Relaxed structures: Ga2Al3P5

One point defect at a time was put into Ga2Al3P5: P vacancy (site 1 of 5); P vacancy (site 4 of 5); Ga vacancy (site 1 of 2). The perfect cell has 30 atoms. Its lattice was held, and the atoms relaxed.

A neutral P vacancy (site 1 of 5) in Ga2Al3P5 (Cm), 30-atom cell, spin-polarized, relaxed in r2SCAN (VASP):
29
Lattice="6.4056 -5.7987 -0.0014 6.4056 5.7987 -0.0014 -4.6605 0 8.2334" pbc="T T T"
Ga 6.454 -1.933 0.005
P 8.816 -1.933 0.401
P 2.27 -0.008 0.402
P 8.676 1.941 0.401
Al 2.899 -1.933 1.624
Al 9.298 0.007 1.669
Al 2.892 1.926 1.67
P 11.641 -0.009 2.001
P 5.236 1.942 2.002
P 5.257 -1.933 2.053
Ga 5.839 -3.886 3.274
Ga 5.839 0.021 3.274
Ga 5.773 3.866 3.278
P 1.73 -1.933 3.694
P 8.158 -0.006 3.771
P 1.752 1.939 3.772
Al 2.355 -3.829 4.96
Al 2.355 -0.037 4.96
Al 2.234 3.866 5.092
P 4.72 -3.841 5.373
P 4.72 -0.024 5.373
P 4.59 3.866 5.384
Al 5.447 -1.933 6.619
Al -1.169 -0.007 6.605
Al 5.237 1.94 6.603
P 1.164 -3.834 6.993
P 1.164 -0.032 6.993
Ga 8.066 -0.086 8.071
Ga 1.66 2.019 8.072

A neutral P vacancy (site 1 of 5) in Ga2Al3P5 (Cm), 30-atom cell, spin-polarized, relaxed in PBEsol (Quantum ESPRESSO):
29
Lattice="6.3975 -5.7914 -0.002 6.3975 5.7914 -0.002 -4.6553 0 8.2226" pbc="T T T"
Ga 6.46 -1.93 0.005
P 8.821 -1.93 0.383
P 2.254 -0.007 0.398
P 8.652 1.938 0.396
Al 2.898 -1.93 1.619
Al 9.281 0.002 1.669
Al 2.883 1.928 1.671
P 5.259 -1.93 2.049
P 11.627 -0.01 1.987
P 5.229 1.941 1.989
Ga 5.838 -3.886 3.267
Ga 5.838 0.025 3.267
Ga 5.747 3.861 3.275
P 1.714 -1.93 3.684
P 8.149 -0.014 3.776
P 1.751 1.945 3.778
Al 2.357 -3.82 4.95
Al 2.357 -0.04 4.95
Al 2.186 3.861 5.149
P 4.723 -3.828 5.363
P 4.723 -0.033 5.363
P 4.562 3.861 5.376
Al 5.508 -1.93 6.609
Al -1.172 -0.007 6.592
Al 5.226 1.937 6.59
P 1.162 -3.828 6.985
P 1.162 -0.033 6.985
Ga 8.048 -0.096 8.047
Ga 1.65 2.027 8.049

A neutral P vacancy (site 4 of 5) in Ga2Al3P5 (Cm), 30-atom cell, spin-polarized, relaxed in r2SCAN (VASP):
29
Lattice="6.4056 -5.7987 -0.0014 6.4056 5.7987 -0.0014 -4.6605 0 8.2334" pbc="T T T"
P 8.7 -1.933 0.393
P 2.35 0 0.404
P 8.7 1.933 0.393
Al 2.935 -1.942 1.642
Al 9.279 0 1.642
Al 2.935 1.942 1.642
P 5.261 -1.946 2.071
P 11.639 0 2.054
P 5.261 1.946 2.071
Ga 5.863 -3.886 3.299
Ga 5.863 3.886 3.299
Ga 5.735 0 3.399
P 1.824 -1.892 3.74
P 8.127 0 3.696
P 1.824 1.892 3.74
Al 2.328 -3.879 4.921
Al 2.328 3.879 4.921
Al 2.555 0 5.033
P 4.662 -3.814 5.349
P 4.662 3.814 5.349
Al 5.151 -1.793 6.545
Al 5.151 1.793 6.545
Al -1.148 0 6.572
P 1.098 -3.913 6.954
P 1.188 0 6.982
P 1.098 3.913 6.954
Ga 1.695 -1.951 8.225
Ga -4.657 0 8.23
Ga 1.695 1.951 8.225

A neutral P vacancy (site 4 of 5) in Ga2Al3P5 (Cm), 30-atom cell, spin-polarized, relaxed in PBEsol (Quantum ESPRESSO):
29
Lattice="6.3975 -5.7914 -0.002 6.3975 5.7914 -0.002 -4.6553 0 8.2226" pbc="T T T"
P 8.686 -1.928 0.378
P 2.35 0 0.402
P 8.686 1.928 0.378
Al 2.927 -1.945 1.641
Al 9.251 0 1.641
Al 2.927 1.945 1.641
P 5.253 -1.948 2.082
P 11.618 0 2.05
P 5.253 1.948 2.082
Ga 5.863 -3.893 3.303
Ga 5.863 3.893 3.303
Ga 5.698 0 3.399
P 1.828 -1.877 3.743
P 8.081 0 3.702
P 1.828 1.877 3.743
Al 2.318 -3.871 4.92
Al 2.318 3.871 4.92
Al 2.653 0 5.028
P 4.655 -3.822 5.339
P 4.655 3.822 5.339
Al 5.13 -1.785 6.502
Al 5.13 1.785 6.502
Al -1.129 0 6.563
P 1.083 -3.904 6.953
P 1.215 0 6.955
P 1.083 3.904 6.953
Ga 1.689 -1.94 8.216
Ga -4.654 0 8.218
Ga 1.689 1.94 8.216

A neutral Ga vacancy (site 1 of 2) in Ga2Al3P5 (Cm), 30-atom cell, spin-polarized, relaxed in r2SCAN (VASP):
29
Lattice="6.4056 -5.7987 -0.0014 6.4056 5.7987 -0.0014 -4.6605 0 8.2334" pbc="T T T"
Ga 6.406 -1.947 0.008
Ga 6.406 1.947 0.008
P 8.734 -1.932 0.408
P 2.294 0 0.403
P 8.734 1.932 0.408
Al 2.88 -1.921 1.632
Al 9.325 0 1.623
Al 2.88 1.921 1.632
P 5.227 -1.926 2.051
P -1.169 0 2.079
P 5.227 1.926 2.051
Ga 5.837 -3.861 3.273
Ga 5.825 0 3.282
Ga 5.837 3.861 3.273
P 1.751 -1.945 3.715
P 8.167 0 3.698
P 1.751 1.945 3.715
Al 2.318 0 4.939
Al 2.342 -3.882 4.956
Al 2.342 3.882 4.956
P 4.678 -3.862 5.347
P 4.654 0 5.344
P 4.678 3.862 5.347
Al 5.253 -1.915 6.592
Al -1.188 0 6.597
Al 5.253 1.915 6.592
P 1.17 -3.862 6.999
P 1.154 0 7.004
P 1.17 3.862 6.999

A neutral Ga vacancy (site 1 of 2) in Ga2Al3P5 (Cm), 30-atom cell, spin-polarized, relaxed in PBEsol (Quantum ESPRESSO) (doubtful):
29
Lattice="6.3975 -5.7914 -0.002 6.3975 5.7914 -0.002 -4.6553 0 8.2226" pbc="T T T"
P 8.722 -1.928 0.394
P 2.2 0 0.398
P 8.722 1.928 0.394
Al 2.862 -1.912 1.624
Al 9.35 0 1.618
Al 2.862 1.912 1.624
P -1.092 0 1.939
P 5.217 -1.92 2.044
P 5.217 1.92 2.044
Ga 5.811 -3.887 3.238
Ga 5.811 3.887 3.238
Ga 5.826 0 3.278
P 1.732 -1.946 3.713
P 8.165 0 3.694
P 1.732 1.946 3.713
Al 2.31 0 4.935
Al 2.312 -3.874 4.993
Al 2.312 3.874 4.993
P 4.667 -3.862 5.323
P 4.656 0 5.338
P 4.667 3.862 5.323
Al 5.294 -1.919 6.581
Al -1.21 0 6.599
Al 5.294 1.919 6.581
P 1.143 0 7.006
P 1.206 -3.961 7.082
P 1.206 3.961 7.082
Ga 1.735 -1.97 8.216
Ga 1.735 1.97 8.216
